Sr2ZnF6 (I4/mmm)

Sr2ZnF6 was derived from Ba2ZnF6 (I4/mmm) by replacing Ba by Sr.

Method
We optimised the atoms and lattice with plane-wave HSE06 in VASP, keeping the symmetry. We then ran TPSS (Quantum ESPRESSO) on the result. For comparison we relaxed it with r2SCAN (VASP) and the machine-learned potential SevenNet-l3i5.

Computing times, on virtual CPUs of a shared Intel Xeon server
Method | k-points | One run
HSE06 (VASP) | 3×3×3 | not given
r2SCAN (VASP) | 6×6×6 | not given
TPSS (Quantum ESPRESSO) | 6×6×6 | 5.2 min on 8 CPUs
v2-sregTM (VASP) | 6×6×6 | not given
DD-r2SCANH (VASP) | 3×3×3 | not given
HSE06+BSE (VASP) | 5×5×5 | not given
SevenNet-l3i5 | n/a | under 1 s on 1 CPU
One run is the wall time to compute the 9-atom cell from scratch, at fixed geometry with those k-points, plus any analysis of its bands, orbitals and charges, which differs between methods. One run of DD-r2SCANH (VASP) leaves out the run for its permittivity. Semilocal runs correct the energies, forces and stresses of HSE06 (VASP) for a coarse k-mesh, and a single run's time leaves them out. The time of a method with +BSE in its name includes its semilocal bands and screening, but not the run whose gap it borrows.

A machine-learned potential finds that this structure, once disturbed, distorts and gains at least 71 meV per atom. Optical values are for the mean permittivity over polarisations, from direct transitions, broadened by 0.1 eV or more, and lack excitons, local fields and phonons. They have a k-mesh of their own (12×12×12), which can leave them a few per cent off. For HSE06 they come from its own bands, often on a coarser mesh. The onset of absorption is not the band gap. In tests on known crystals, it was typically 23% too low in PBEsol and 8% too low in r2SCAN, but 9% too high with the hybrid HSE06. In tests on transparent crystals, the index at 589 nm was typically 11% too high in PBEsol and 6% too high in r2SCAN, and 3 or 4% off with the hybrid HSE06. The HSE06 k-mesh is coarse, which can put its gap about 0.1 eV off.

Structure
The crystal is tetragonal, I4/mmm (No. 139), with a = 4.011 Å, c = 15.705 Å. Its sites are F 4c (0, 1/2, 0), 4d (0, 1/2, 1/4), 4e (0, 0, 0.1261); Zn 2a (0, 0, 0); Sr 4e (0, 0, 0.3406). Sr has 4 F at 2.46 Å; Zn has 6 F at 1.98 to 2.01 Å.

Properties
Property | Method and value
Band gap (eV) | HSE06 gives 6.61, r2SCAN gives 5.13, TPSS gives 4.69
Formation energy (eV/atom) | HSE06 gives −3.463, r2SCAN gives −3.631, SevenNet-l3i5 gives −3.353
Volume per atom (Å³) | HSE06 gives 14.04, r2SCAN gives 13.68, SevenNet-l3i5 gives 14.45
Onset of strong absorption (10 per μm), in eV | HSE06 gives 8.27, r2SCAN gives 7.47
Reflectance at 589 nm (%) | HSE06 gives 3.5, r2SCAN gives 4.4
Refractive index at 589 nm | HSE06 gives 1.46, r2SCAN gives 1.53
Harmonic-mean electron mass (m_e) | TPSS gives 0.545
Harmonic-mean hole mass (m_e) | TPSS gives 1.23

In HSE06 the gap is indirect. The hybrid DD-r2SCANH in the program VASP disagrees on the band gap, giving 9.67 eV. Local-orbital LDA in the program SIESTA disagrees on the volume per atom, giving 12.54 Å³. Excitons were added by the Bethe-Salpeter equation (HSE06+BSE, in VASP), on PBEsol bands moved rigidly to the gap of HSE06. In tests, such excitons' binding energies lay up to 35% above those of published calculations. The ions are held still. In a polar crystal their screening weakens the real binding, at times severalfold if it is well under 1 eV. The equation's k-mesh and limited bands can put its refractive index 5% off, or 10% near the absorption edge. HSE06's gap is often 1 to 3 eV too narrow in a wide-gap crystal, and about 1 eV in a thin film, which puts the excitons too low by as much, and an index up to 15% too high. In HSE06+BSE, the lowest direct exciton's binding energy is 1.78 eV, the lowest bright exciton's energy is 6.89 eV, the onset of strong absorption is 6.70 eV and the mean refractive index at 589 nm is 1.57. The binding energy counts from the smallest direct gap, and that exciton is dark or weak.

Stability
At 0 K, SevenNet-l3i5 finds it unstable against strain.